Magnetic moments of CuVTiO4 (C2/m)

The starting structure is that of LiMnTiO4 (C2/c), with Mn replaced by V, and Li replaced by Cu.

Method
VASP relaxed the atoms and the lattice in PBE+U, with PBE PAW potentials (O, Ti_pv, V_pv, Cu), a 520 eV cutoff, Gaussian smearing of 0.05 eV, U = 3.25 eV on V d and 5×5×5 k-points along the computed cell's own vectors. r2SCAN was run once at that geometry, with no U, from the same starting spins. The spins are collinear and spin–orbit coupling is left out, so no moment has an orbital part. An atom's moment is the part within a sphere round it, so the atoms' moments needn't add up to the cell's. In a test, such moments on V to Ni lay typically 0.2 to 0.4 μB from measured ordered moments. In a test, a search of spin orders like the one below ended with antiparallel spins for three in four known antiferromagnets, and with parallel ones for seven in eight ferromagnets.

Computing times, on virtual CPUs of a shared Intel Xeon server
Method | k-points | Work | Runs | Total CPU time
PBE+U (VASP) | 5×5×5 | 1 cell of 28 atoms, relaxed | 8 | 41 h
r2SCAN (VASP) | 5×5×5 | 1 cell of 28 atoms, fixed geometry | 1 | 7.4 h
A total includes any relaxation, mostly from another method's geometry, and further runs for band edges, spin states, other properties or references, whose cells and meshes can differ.

The relaxed crystal lies within 0.1 Å of the higher symmetry Imma. In a test of crystals so near a higher symmetry, about one in twenty had stopped over 1 meV per atom short of its minimum. The PBE+U formation energy is against the pure elements, each relaxed by the same method but with no U on V. It includes the fitted corrections of Wang et al. (2021) that the Materials Project uses: −0.687 eV for each O and −1.700 eV for each V. In a test on known compounds, such values lay typically 0.05 eV per atom from measured enthalpies, and over 0.18 in one case of ten. It doesn't show whether the crystal is stable against other compounds.

Structure
The crystal is monoclinic (C2/m). Its 28-atom cell in extended XYZ format, in Å:
28
Lattice="4.3246 0 4.2223 4.2594 -4.3171 -0.0367 4.1085 4.2971 -8.5339" pbc="T T T"
O 2.254 -0.065 0.109
O 4.162 -0.065 1.971
O 8.531 0.045 -6.32
O 10.438 0.045 -4.457
O 4.085 2.311 -4.184
O 6.36 2.307 -6.514
O 8.607 -2.331 -0.164
O 6.333 -2.327 2.166
O 6.438 -0.075 -4.176
O 8.346 -0.075 -2.314
O 4.347 0.055 -2.035
O 6.255 0.055 -0.172
O 4.161 -1.996 0.064
O 6.435 -2 -2.266
O 8.532 1.976 -4.413
O 6.257 1.98 -2.083
Ti 4.254 -0.005 -0.032
Ti 2.162 0 2.111
Ti 8.438 -0.015 -4.317
Ti 6.346 -0.01 -2.174
V 2.13 -2.159 -0.018
V 4.292 -2.159 2.093
V 2.054 2.149 -4.267
V 4.217 2.149 -2.156
Cu 5.222 1.054 -5.348
Cu 7.471 -1.074 1
Cu 5.297 -3.253 -1.1
Cu 7.395 3.233 -3.249

Spin moments in μB, in the same order of atoms:
PBE+U: 0.00 0.00 0.00 0.00 0.01 −0.02 0.01 −0.02 0.00 0.00 0.00 0.00 −0.01 0.02 −0.01 0.02 0.00 0.02 0.00 −0.02 1.88 1.88 −1.88 −1.88 0.01 0.01 −0.01 −0.01
r2SCAN: −0.01 −0.01 −0.01 −0.01 −0.02 0.02 −0.02 0.02 0.01 0.01 0.01 0.01 0.02 −0.02 0.02 −0.02 0.00 −0.08 0.00 0.08 −1.86 −1.86 1.86 1.86 0.01 0.01 −0.01 −0.01

Results
Net spin moment of the 28-atom cell: PBE+U gives 0.00 μB, r2SCAN gives 0.01 μB
Formation energy: PBE+U gives −2.486 eV/atom
Volume: PBE+U gives 11.15 Å³ per atom

In PBE+U the state given has antiparallel spins that cancel, and a gap at the computed k-points. Its spins started with sizes of 3 μB on V. The cell was doubled to hold this order. The crystal was first relaxed from a start with parallel spins, and two other patterns of signs were then tried at that geometry. The lower lay 10 meV per atom of V below the first state, so it was relaxed in its turn and is the one given. The first had parallel spins, with a net moment of 8.00 μB for this cell. So small a difference leaves the true order open. The relaxation kept the symmetry of the atoms and their starting spins. Any distortions of under 0.02 Å were then averaged out. The crystal started in the space group C2/c and ended in C2/m. That change may belong to this one state at 0 K, and need not be seen in a sample.